Relaxed structures: FeSeS

In FeSeS, one S atom in 8 was replaced by P, Cl or Sb. All runs used one cell of 24 atoms, in which the atoms and the lattice relaxed.

FeSeS (P21/c), relaxed in r2SCAN:
{"group": "P2_1/c", "cell": {"a": 5.784, "b": 5.581, "c": 5.777, "beta": 105.92}, "sites": [["Fe", "4e", 0.2378, 0.5094, 0.7445], ["S", "4e", 0.1416, 0.6267, 0.3559], ["Se", "4e", 0.3505, 0.127, 0.6479]]}

FeSeS (P21/c), relaxed in HSE12:
{"group": "P2_1/c", "cell": {"a": 5.8, "b": 5.63, "c": 5.797, "beta": 105.12}, "sites": [["Fe", "4e", 0.2393, 0.5081, 0.7445], ["S", "4e", 0.1481, 0.6187, 0.3492], ["Se", "4e", 0.3446, 0.1194, 0.6529]]}

P substituting for S in FeSeS (P21/c), 1 in 8, spin-polarized, relaxed in r2SCAN:
24
Lattice="-4.1704 0.0029 -5.5134 1.6291 5.607 -5.5561 1.6155 -5.5872 -5.5399" pbc="T T T"
Se 0.04 -0.684 -13.013
Fe -0.731 2.778 -12.506
P -1.424 0.763 -11.915
Se -0.778 -2.076 -10.273
S 2.187 -0.692 -10.288
Se -0.765 3.522 -10.267
Fe -1.627 0.058 -9.791
Fe -1.573 -5.532 -9.719
Fe 1.444 -2.72 -9.664
S -2.309 -3.5 -9.084
Se 0.634 0.718 -9.124
S -2.315 2.098 -9.12
S 1.398 -2.078 -7.488
Se -1.572 -0.689 -7.475
S 1.389 3.519 -7.509
Fe -2.371 2.725 -6.947
Fe 0.661 5.557 -6.902
Fe 0.7 -0.044 -6.815
Se -0.175 -3.502 -6.354
S -3.111 0.714 -6.324
Se -0.148 2.095 -6.346
S 0.521 -0.729 -4.71
Fe -0.19 -2.753 -4.107
Se -0.995 0.724 -3.572

P substituting for S in FeSeS (P21/c), 1 in 8, spin-polarized, relaxed in PBEsol:
24
Lattice="-4.122 0.0034 -5.4493 1.6091 5.539 -5.4912 1.5942 -5.5169 -5.4731" pbc="T T T"
Se 0.054 -0.687 -12.87
Fe -0.723 2.75 -12.366
P -1.424 0.769 -11.762
Se -0.753 -2.03 -10.161
S 2.179 -0.702 -10.183
Se -0.742 3.496 -10.157
Fe -1.61 0.064 -9.657
Fe -1.563 -5.454 -9.604
Fe 1.427 -2.677 -9.547
S -2.304 -3.476 -8.962
Se 0.601 0.728 -9.001
S -2.309 2.05 -8.994
S 1.399 -2.027 -7.419
Se -1.529 -0.694 -7.402
S 1.392 3.497 -7.437
Fe -2.347 2.688 -6.868
Fe 0.658 5.482 -6.821
Fe 0.679 -0.054 -6.743
Se -0.19 -3.474 -6.268
Se -0.166 2.051 -6.262
S -3.096 0.728 -6.232
S 0.531 -0.743 -4.668
Fe -0.186 -2.712 -4.057
Se -1.002 0.732 -3.52

P substituting for S in FeSeS (P21/c), 1 in 8, spin-polarized, relaxed in HSE06:
24
Lattice="-4.2198 -0.002 -5.5837 1.5703 5.6128 -5.5628 1.5645 -5.6109 -5.5626" pbc="T T T"
Se -0.115 -0.683 -13.077
Fe -0.869 2.768 -12.57
P -1.539 0.713 -11.957
Se -0.897 -2.122 -10.305
S 2.059 -0.68 -10.297
Se -0.892 3.483 -10.307
Fe -1.651 -5.569 -9.792
Fe -1.658 0.047 -9.786
Fe 1.352 -2.756 -9.71
S -2.35 -3.488 -9.182
Se 0.589 0.68 -9.21
S -2.348 2.122 -9.198
S 1.284 -2.138 -7.512
Se -1.711 -0.682 -7.515
S 1.28 3.481 -7.515
Fe -2.432 2.738 -7.003
Fe 0.593 -0.044 -6.907
Fe 0.575 5.563 -6.932
Se -0.216 -3.488 -6.424
S -3.147 0.681 -6.407
Se -0.191 2.132 -6.411
S 0.477 -0.681 -4.715
Fe -0.22 -2.764 -4.146
Se -0.991 0.685 -3.634

Cl substituting for S in FeSeS (P21/c), 1 in 8, relaxed in r2SCAN:
24
Lattice="-4.2024 0.0009 -5.5602 1.6048 5.5882 -5.5733 1.6393 -5.6223 -5.5976" pbc="T T T"
Se 0.169 -0.844 -13.219
Fe -0.782 2.781 -12.579
Cl -1.606 0.783 -11.885
S 2.196 -0.751 -10.369
Se -0.775 -2.097 -10.34
Se -0.775 3.501 -10.33
Fe -1.561 -5.582 -9.818
Fe 1.45 -2.778 -9.742
Fe -1.629 0.036 -9.72
S -2.312 -3.522 -9.179
Se 0.623 0.686 -9.19
S -2.361 2.073 -9.134
S 1.38 -2.109 -7.571
S 1.385 3.498 -7.571
Se -1.581 -0.724 -7.541
Fe -2.392 2.739 -7.004
Fe 0.563 -0.076 -6.933
Se -0.16 -3.533 -6.418
S -3.145 0.712 -6.365
Se -0.21 2.072 -6.388
S 0.543 -0.727 -4.763
Fe -0.17 -2.761 -4.156
Se -0.994 0.708 -3.609
Fe -0.961 -0.075 -1.374

Cl substituting for S in FeSeS (P21/c), 1 in 8, relaxed in PBEsol:
24
Lattice="-4.1573 0.001 -5.4993 1.5853 5.5209 -5.5107 1.6062 -5.5407 -5.5245" pbc="T T T"
Se 0.15 -0.817 -13.059
Fe -0.786 2.737 -12.436
Cl -1.595 0.775 -11.75
S 2.18 -0.745 -10.265
Se -0.759 -2.044 -10.225
Se -0.753 3.479 -10.221
Fe -1.569 -5.485 -9.697
Fe 1.422 -2.721 -9.622
Fe -1.626 0.049 -9.61
S -2.323 -3.488 -9.051
Se 0.584 0.699 -9.069
S -2.366 2.031 -9.013
S 1.373 -2.053 -7.499
Se -1.553 -0.725 -7.463
S 1.386 3.479 -7.505
Fe 0.561 -0.079 -6.851
Fe -2.38 2.703 -6.922
Se -0.189 -3.497 -6.326
S -3.137 0.726 -6.273
Se -0.229 2.034 -6.302
S 0.555 -0.734 -4.726
Fe -0.17 -2.715 -4.104
Se -1.005 0.718 -3.557
Fe -0.945 -0.077 -1.358

Cl substituting for S in FeSeS (P21/c), 1 in 8, relaxed in HSE06:
24
Lattice="-4.2359 0.0087 -5.6114 1.5526 5.6102 -5.5834 1.5968 -5.639 -5.5992" pbc="T T T"
Se 0.054 -0.841 -13.274
Fe -0.883 2.787 -12.625
Cl -1.662 0.774 -11.945
Se -0.885 -2.128 -10.356
S 2.063 -0.702 -10.355
Se -0.896 3.484 -10.337
Fe -1.628 -5.587 -9.859
Fe 1.368 -2.781 -9.761
Fe -1.686 0.043 -9.777
S -2.341 -3.494 -9.252
Se 0.592 0.66 -9.239
S -2.384 2.133 -9.222
S 1.287 -2.145 -7.552
S 1.274 3.47 -7.555
Se -1.678 -0.683 -7.547
Fe -2.445 2.758 -7.039
Fe 0.569 5.544 -6.973
Fe 0.52 -0.057 -6.947
Se -0.18 -3.51 -6.462
S -3.149 0.686 -6.444
Se -0.223 2.124 -6.438
S 0.47 -0.687 -4.746
Fe -0.208 -2.774 -4.171
Se -0.987 0.684 -3.652

Sb substituting for S in FeSeS (P21/c), 1 in 8, spin-polarized, relaxed in r2SCAN:
24
Lattice="-4.2036 0.0029 -5.5619 1.6918 5.7009 -5.6425 1.6207 -5.6216 -5.5828" pbc="T T T"
Se 0.191 -0.76 -13.24
Sb -1.378 0.815 -12.056
Se -0.775 -2.061 -10.363
S 2.237 -0.656 -10.402
Se -0.705 3.622 -10.42
Fe -1.584 -5.568 -9.816
Fe 1.469 -2.721 -9.757
Fe -1.645 0.052 -9.761
S -2.315 -3.494 -9.167
Se 0.647 0.763 -9.208
S -2.33 2.116 -9.195
S 1.409 -2.063 -7.566
S 1.484 3.624 -7.627
Se -1.588 -0.635 -7.534
Fe -2.336 -2.716 -7.051
Fe -2.367 2.765 -7.03
Fe 0.598 -0.061 -6.904
Se -0.169 -3.502 -6.423
S -3.147 0.755 -6.369
Se -0.148 2.119 -6.406
S 0.525 -0.724 -4.75
Fe -0.199 -2.766 -4.137
Se -0.995 0.739 -3.611
Fe -0.956 -0.057 -1.367

Sb substituting for S in FeSeS (P21/c), 1 in 8, spin-polarized, relaxed in PBEsol (doubtful):
24
Lattice="-4.1557 0.0011 -5.4985 1.6714 5.6233 -5.5755 1.5988 -5.5463 -5.5184" pbc="T T T"
Se 0.197 -0.762 -13.096
Sb -1.402 0.79 -11.886
S 2.233 -0.673 -10.302
Se -0.68 3.586 -10.303
Se -0.741 -2.012 -10.244
Fe -1.579 -5.482 -9.703
Fe 1.461 -2.679 -9.642
Fe -1.595 0.058 -9.591
Se 0.627 0.782 -9.095
S -2.313 2.056 -9.059
S -2.311 -3.474 -9.046
S 1.478 3.593 -7.558
S 1.398 -2.004 -7.508
Se -1.572 -0.653 -7.439
Fe -2.32 -2.69 -6.971
Fe 0.553 -0.071 -6.877
Fe -2.353 2.729 -6.948
Se -0.189 -3.476 -6.34
S -3.139 0.772 -6.275
Se -0.175 2.069 -6.333
S 0.572 -0.727 -4.735
Fe -0.183 -2.72 -4.098
Se -0.995 0.745 -3.562
Fe -0.942 -0.063 -1.347
